Relaxed structures: Sr2MnNi3Ge4

In Sr2MnNi3Ge4, one Ni atom in 9 (5-fold site) was replaced by Fe, Zn or Ag. All runs used one cell of 30 atoms, in which the atoms and the lattice relaxed.

Sr2MnNi3Ge4 (C222), spin-polarized, relaxed in r2SCAN:
{"group": "C222", "cell": {"a": 5.937, "b": 5.946, "c": 10.14}, "sites": [["Ge", "2c", 0, 0.5, 0.5], ["Ge", "2d", 0, 0, 0.5], ["Ge", "4k", 0.25, 0.25, 0.1331], ["Mn", "2a", 0, 0, 0], ["Ni", "2b", 0, 0.5, 0], ["Ni", "4k", 0.25, 0.25, 0.3829], ["Sr", "4k", 0.25, 0.25, 0.7451]]}

Sr2MnNi3Ge4 (started in C222), spin-polarized, relaxed in PBEsol (doubtful: it relaxed to a cell whose proportions differ from the given one's by over 8%):
{"group": "P-4m2", "cell": {"a": 4.126, "c": 10.081}, "sites": [["Ge", "1c", 0.5, 0.5, 0.5], ["Ge", "1d", 0, 0, 0.5], ["Ge", "2g", 0, 0.5, 0.1295], ["Mn", "1a", 0, 0, 0], ["Ni", "1b", 0.5, 0.5, 0], ["Ni", "2g", 0, 0.5, 0.378], ["Sr", "2g", 0, 0.5, 0.7463]]}

Fe substituting for Ni (5-fold site) in Sr2MnNi3Ge4 (C222), 1 in 9, spin-polarized, relaxed in r2SCAN:
30
Lattice="4.2255 4.2282 0 -8.4501 4.2273 0 0 0 10.1086" pbc="T T T"
Ni -2.109 2.104 0.003
Ni 2.109 2.124 0.003
Mn -4.225 4.228 0.006
Mn 0.016 4.225 0.004
Mn 4.21 4.231 0.004
Ni -2.112 6.342 0.006
Ge -6.347 4.238 1.332
Ge -2.103 4.217 1.332
Ge 2.113 4.228 1.365
Sr -4.239 2.128 2.546
Sr -4.211 6.328 2.546
Sr 0 2.114 2.605
Ni -6.318 4.209 3.862
Ni -2.132 4.246 3.862
Ni 2.113 4.228 3.881
Ge -2.193 2.131 5.035
Ge -0.018 4.314 5.031
Ge -6.257 6.324 5.035
Ge -4.207 8.369 5.031
Ge -4.225 4.228 5.06
Ge -2.112 6.342 5.057
Fe 0 2.114 6.192
Ni -4.247 2.137 6.269
Ni -4.203 6.318 6.269
Sr 2.113 4.228 7.531
Sr -6.319 4.211 7.552
Sr -2.131 4.244 7.552
Ge 0 2.114 8.764
Ge -4.223 6.343 8.785
Ge -0.001 6.341 8.785

Fe substituting for Ni (5-fold site) in Sr2MnNi3Ge4 (C222), 1 in 9, spin-polarized, relaxed in PBEsol (doubtful: it relaxed to a cell whose proportions differ from the given one's by over 8%):
30
Lattice="4.1378 4.1379 0 -8.273 4.1353 0 0 0 10.059" pbc="T T T"
Mn -4.136 4.136 0.012
Ni -2.067 6.205 0.012
Ge -6.208 4.14 1.304
Ge -2.065 4.132 1.304
Ge 2.069 4.137 1.292
Sr -4.138 2.068 2.546
Sr -4.134 6.204 2.546
Sr 0 2.069 2.552
Ni -6.191 4.127 3.805
Ni -2.081 4.145 3.805
Ni 2.069 4.137 3.783
Ge -2.088 2.066 5.03
Ge -4.136 4.136 5.038
Ge 0.001 4.153 5.024
Ge -6.184 6.207 5.03
Ge -2.067 6.205 5.03
Ge -4.135 8.257 5.024
Fe 0 2.069 6.221
Ni -4.127 6.202 6.273
Ni -0.007 6.209 6.273
Sr -6.19 4.126 7.514
Sr -2.082 4.147 7.514
Sr 2.069 4.137 7.518
Ge 0 2.069 8.725
Ge -4.138 2.074 8.772
Ge -4.134 6.199 8.772
Mn 0.003 0.002 10.056
Ni -2.06 2.069 10.055
Ni 2.061 2.068 10.055
Mn -0.002 4.135 10.056

Zn substituting for Ni (5-fold site) in Sr2MnNi3Ge4 (C222), 1 in 9, spin-polarized, relaxed in r2SCAN:
30
Lattice="4.2285 4.2313 0 -8.445 4.2193 0 0 0 10.1761" pbc="T T T"
Ni -2.159 2.11 0.016
Mn 0.011 4.297 0.021
Ni -6.282 6.337 0.016
Mn -4.223 8.381 0.021
Ge -6.33 4.222 1.341
Ge -2.111 4.225 1.341
Ge 2.116 4.229 1.364
Sr -4.246 2.135 2.561
Sr 0.002 2.114 2.584
Sr -4.195 6.311 2.561
Ni -6.335 4.221 3.882
Ni -2.106 4.226 3.882
Ni 2.116 4.229 3.885
Ge -2.204 2.117 5.032
Ge 0.001 4.323 5.035
Ge -6.237 6.33 5.032
Ge -4.214 8.355 5.035
Ge -4.22 4.223 5.07
Ge -2.106 6.339 5.071
Ni -4.242 2.134 6.294
Ni -4.199 6.313 6.294
Zn 0.002 2.114 6.431
Sr -6.334 4.218 7.581
Sr -2.107 4.228 7.581
Sr 2.116 4.229 7.583
Ge -4.233 2.123 8.803
Ge -4.208 6.323 8.803
Ge 0.002 2.114 9.02
Mn -4.22 4.223 10.164
Ni -2.106 6.339 10.163

Zn substituting for Ni (5-fold site) in Sr2MnNi3Ge4 (C222), 1 in 9, spin-polarized, relaxed in PBEsol (doubtful: it relaxed to a cell whose proportions differ from the given one's by over 8%):
30
Lattice="4.1392 4.1399 0 -8.2895 4.151 0 0 0 10.1357" pbc="T T T"
Ni -2.126 2.078 0.015
Mn -0.007 4.207 0.022
Ni -6.167 6.216 0.015
Mn -4.147 8.227 0.022
Ge -6.215 4.143 1.305
Ge 2.068 4.142 1.312
Ge -2.078 4.152 1.305
Sr -4.163 2.099 2.544
Sr -4.13 6.195 2.544
Sr -0.002 2.072 2.551
Ni -6.219 4.146 3.817
Ni -2.075 4.149 3.817
Ni 2.068 4.142 3.815
Ge -2.145 2.079 5.009
Ge -0.007 4.215 5.016
Ge -6.148 6.216 5.009
Ge -4.147 8.219 5.016
Ge -4.147 4.147 5.057
Ge -2.077 6.217 5.056
Ni -4.154 2.087 6.31
Ni -4.14 6.208 6.31
Zn -0.002 2.072 6.45
Sr -6.213 4.144 7.563
Sr 2.068 4.142 7.577
Sr -2.081 4.151 7.563
Ge -4.158 2.087 8.804
Ge -4.135 6.207 8.804
Ge -0.002 2.072 9.018
Mn -4.147 4.147 10.128
Ni -2.077 6.217 10.126

Ag substituting for Ni (5-fold site) in Sr2MnNi3Ge4 (C222), 1 in 9, spin-polarized, relaxed in r2SCAN:
30
Lattice="4.2418 4.2468 0 -8.4633 4.2265 0 0 0 10.2033" pbc="T T T"
Ni -2.166 2.11 0.033
Mn 0.015 4.322 0.033
Ni -6.29 6.357 0.033
Mn -4.229 8.392 0.033
Ge -6.345 4.237 1.339
Ge -2.112 4.229 1.339
Ge 2.124 4.243 1.373
Sr -4.274 2.155 2.548
Sr -4.183 6.311 2.548
Sr 0.003 2.12 2.621
Ni -6.345 4.226 3.898
Ni -2.111 4.241 3.898
Ni 2.124 4.243 3.874
Ge -2.268 2.119 5.008
Ge 0.007 4.397 5.014
Ge -6.188 6.348 5.008
Ge -4.222 8.316 5.014
Ge -4.228 4.233 5.091
Ge -2.107 6.357 5.092
Ni -4.258 2.145 6.321
Ni -4.198 6.321 6.321
Ag 0.003 2.12 6.411
Sr -6.349 4.228 7.611
Sr -2.108 4.238 7.611
Sr 2.124 4.243 7.622
Ge -4.243 2.127 8.833
Ge -4.213 6.339 8.833
Ge 0.003 2.12 9.108
Mn -4.228 4.233 10.19
Ni -2.107 6.357 10.191

Ag substituting for Ni (5-fold site) in Sr2MnNi3Ge4 (C222), 1 in 9, spin-polarized, relaxed in PBEsol (doubtful: it relaxed to a cell whose proportions differ from the given one's by over 8%):
30
Lattice="4.1539 4.157 0 -8.3127 4.1619 0 0 0 10.1557" pbc="T T T"
Ni -2.142 2.083 0.032
Mn -0.003 4.233 0.032
Ni -6.172 6.238 0.032
Mn -4.157 8.244 0.032
Ge -6.232 4.157 1.305
Ge -2.083 4.163 1.305
Ge 2.076 4.158 1.319
Sr -4.188 2.114 2.533
Sr -4.126 6.206 2.533
Sr -0.001 2.079 2.577
Ni -6.231 4.152 3.825
Ni -2.083 4.169 3.825
Ni 2.076 4.158 3.805
Ge -2.196 2.084 4.984
Ge -0.004 4.277 4.994
Ge -6.118 6.236 4.984
Ge -4.156 8.2 4.994
Ge -4.157 4.16 5.068
Ge -2.08 6.239 5.071
Ni -4.169 2.1 6.325
Ni -4.145 6.22 6.325
Ag -0.001 2.079 6.447
Sr -6.229 4.153 7.589
Sr -2.085 4.168 7.589
Sr 2.076 4.158 7.614
Ge -4.17 2.096 8.825
Ge -4.144 6.225 8.825
Ge -0.001 2.079 9.093
Mn -4.157 4.16 10.148
Ni -2.08 6.239 10.148
